Relaxed structures: RhNi6Cu

In RhNi6Cu, every Cu atom was replaced by Ag or Au. Each began in the structure of RhNi6Cu, and the atoms and the lattice relaxed within its symmetry.

RhNi6Ag (P4/mmm), held on the lattice of RhNi6Cu, spin-polarized, relaxed in PBEsol (VASP):
{"group": "P4/mmm", "cell": {"a": 3.53, "c": 7.031}, "sites": [["Ag", "1d", 0.5, 0.5, 0.5], ["Ni", "1a", 0, 0, 0], ["Ni", "1b", 0, 0, 0.5], ["Ni", "4i", 0, 0.5, 0.2438], ["Rh", "1c", 0.5, 0.5, 0]]}
